Relaxed structures: Co3Ni4Cu

The amount of Pt in Co3Ni4Cu was varied, by putting it in place of one Ni atom (next to 4 Cu and 8 Ni) in cells of 32, 16 and 8 atoms. In each cell the atoms and the lattice relaxed.

Co3Ni4Cu (P4mm), spin-polarized, relaxed in AM05 (VASP):
{"group": "P4mm", "cell": {"a": 2.448, "c": 13.957}, "sites": [["Co", "1a", 0, 0, 0.5001], ["Co", "1a", 0, 0, 0.7502], ["Co", "1b", 0.5, 0.5, 0.3809], ["Cu", "1a", 0, 0, 0.2497], ["Ni", "1a", 0, 0, 0.9987], ["Ni", "1b", 0.5, 0.5, 0.1211], ["Ni", "1b", 0.5, 0.5, 0.626], ["Ni", "1b", 0.5, 0.5, 0.8733]]}

Co3Ni4Cu (P4mm), spin-polarized, relaxed in r2SCAN-L (VASP):
{"group": "P4mm", "cell": {"a": 2.476, "c": 14.148}, "sites": [["Co", "1a", 0, 0, 0.5], ["Co", "1a", 0, 0, 0.7504], ["Co", "1b", 0.5, 0.5, 0.3811], ["Cu", "1a", 0, 0, 0.2491], ["Ni", "1a", 0, 0, 0.999], ["Ni", "1b", 0.5, 0.5, 0.1206], ["Ni", "1b", 0.5, 0.5, 0.6257], ["Ni", "1b", 0.5, 0.5, 0.874]]}

Pt substituting for Ni (next to 4 Cu and 8 Ni) in Co3Ni4Cu (P4mm), 6.25% Pt, spin-polarized, relaxed in PBEsol (our DFT code):
{"group": "I4mm", "cell": {"a": 4.936, "c": 28.073}, "sites": [["Co", "2a", 0, 0, 0.4417], ["Co", "2a", 0, 0, 0.9418], ["Co", "4b", 0, 0.5, 0.4419], ["Co", "8c", 0.2496, 0.2496, 0.1244], ["Co", "8c", 0.2499, 0.2499, 0.5006], ["Cu", "8c", 0.2468, 0.2468, 0.8769], ["Ni", "2a", 0, 0, 0.0629], ["Ni", "2a", 0, 0, 0.1855], ["Ni", "2a", 0, 0, 0.563], ["Ni", "2a", 0, 0, 0.685], ["Ni", "2a", 0, 0, 0.8105], ["Ni", "4b", 0, 0.5, 0.063], ["Ni", "4b", 0, 0.5, 0.1853], ["Ni", "4b", 0, 0.5, 0.3106], ["Ni", "8c", 0.2463, 0.2463, 0.7474], ["Pt", "2a", 0, 0, 0.311]]}

Pt substituting for Ni (next to 4 Cu and 8 Ni) in Co3Ni4Cu (P4mm), 6.25% Pt, spin-polarized, relaxed in r2SCAN (our DFT code):
{"group": "I4mm", "cell": {"a": 4.961, "c": 28.429}, "sites": [["Co", "2a", 0, 0, 0.441], ["Co", "2a", 0, 0, 0.9412], ["Co", "4b", 0, 0.5, 0.4412], ["Co", "8c", 0.2498, 0.2498, 0.1249], ["Co", "8c", 0.2498, 0.2498, 0.5011], ["Cu", "8c", 0.2465, 0.2465, 0.8759], ["Ni", "2a", 0, 0, 0.063], ["Ni", "2a", 0, 0, 0.1861], ["Ni", "2a", 0, 0, 0.563], ["Ni", "2a", 0, 0, 0.6863], ["Ni", "2a", 0, 0, 0.8099], ["Ni", "4b", 0, 0.5, 0.063], ["Ni", "4b", 0, 0.5, 0.1862], ["Ni", "4b", 0, 0.5, 0.3098], ["Ni", "8c", 0.2464, 0.2464, 0.7477], ["Pt", "2a", 0, 0, 0.3104]]}

Pt substituting for Ni (next to 4 Cu and 8 Ni) in Co3Ni4Cu (P4mm), 12.5% Pt, spin-polarized, relaxed in PBEsol (our DFT code):
16
Lattice="-2.4792 2.4792 0 -2.4792 -2.4792 0 2.4792 0 14.1002" pbc="T T T"
Pt -1.24 -1.24 1.72
Ni -1.24 1.24 1.709
Cu -2.479 0 3.632
Cu 0 0 3.632
Co -1.24 -1.24 5.444
Co -1.24 1.24 5.452
Co -2.479 0 7.08
Co 0 0 7.08
Ni -1.24 -1.24 8.825
Ni -1.24 1.24 8.824
Co -2.479 0 10.54
Co 0 0 10.54
Ni -1.24 -1.24 12.24
Ni -1.24 1.24 12.238
Ni -2.479 0 13.972
Ni 0 0 13.972

Pt substituting for Ni (next to 4 Cu and 8 Ni) in Co3Ni4Cu (P4mm), 12.5% Pt, spin-polarized, relaxed in r2SCAN (our DFT code):
16
Lattice="-2.4939 2.4939 0 -2.4939 -2.4939 0 2.4939 0 14.276" pbc="T T T"
Pt -1.247 -1.247 1.728
Ni -1.247 1.247 1.702
Cu -2.494 0 3.647
Cu 0 0 3.647
Co -1.247 -1.247 5.488
Co -1.247 1.247 5.494
Co -2.494 0 7.189
Co 0 0 7.189
Ni -1.247 -1.247 8.937
Ni -1.247 1.247 8.936
Co -2.494 0 10.687
Co 0 0 10.687
Ni -1.247 -1.247 12.42
Ni -1.247 1.247 12.42
Ni -2.494 0 14.157
Ni 0 0 14.157

Pt substituting for Ni (next to 4 Cu and 8 Ni) in Co3Ni4Cu (P4mm), 25% Pt, spin-polarized, relaxed in PBEsol (our DFT code):
8
Lattice="2.5455 0 0 0 2.5455 0 0 0 13.8635" pbc="T T T"
Pt 1.273 1.273 1.689
Cu 0 0 3.647
Co 1.273 1.273 5.416
Co 0 0 6.979
Ni 1.273 1.273 8.678
Co 0 0 10.338
Ni 1.273 1.273 11.976
Ni 0 0 13.662

Pt substituting for Ni (next to 4 Cu and 8 Ni) in Co3Ni4Cu (P4mm), 25% Pt, spin-polarized, relaxed in AM05 (VASP):
8
Lattice="2.541 0 0 0 2.541 0 0 0 13.8373" pbc="T T T"
Pt 1.271 1.271 1.684
Cu 0 0 3.64
Co 1.271 1.271 5.411
Co 0 0 6.966
Ni 1.271 1.271 8.662
Co 0 0 10.318
Ni 1.271 1.271 11.951
Ni 0 0 13.636

Pt substituting for Ni (next to 4 Cu and 8 Ni) in Co3Ni4Cu (P4mm), 25% Pt, spin-polarized, relaxed in r2SCAN (our DFT code):
8
Lattice="2.5708 0 0 0 2.5708 0 0 0 13.9358" pbc="T T T"
Pt 1.285 1.285 1.682
Cu 0 0 3.637
Co 1.285 1.285 5.415
Co 0 0 7.046
Ni 1.285 1.285 8.744
Co 0 0 10.408
Ni 1.285 1.285 12.049
Ni 0 0 13.731

Pt substituting for Ni (next to 4 Cu and 8 Ni) in Co3Ni4Cu (P4mm), 25% Pt, spin-polarized, relaxed in r2SCAN-L (VASP):
8
Lattice="2.5737 0 0 0 2.5737 0 0 0 14.0393" pbc="T T T"
Pt 1.287 1.287 1.705
Cu 0 0 3.693
Co 1.287 1.287 5.49
Co 0 0 7.078
Ni 1.287 1.287 8.788
Co 0 0 10.466
Ni 1.287 1.287 12.13
Ni 0 0 13.826
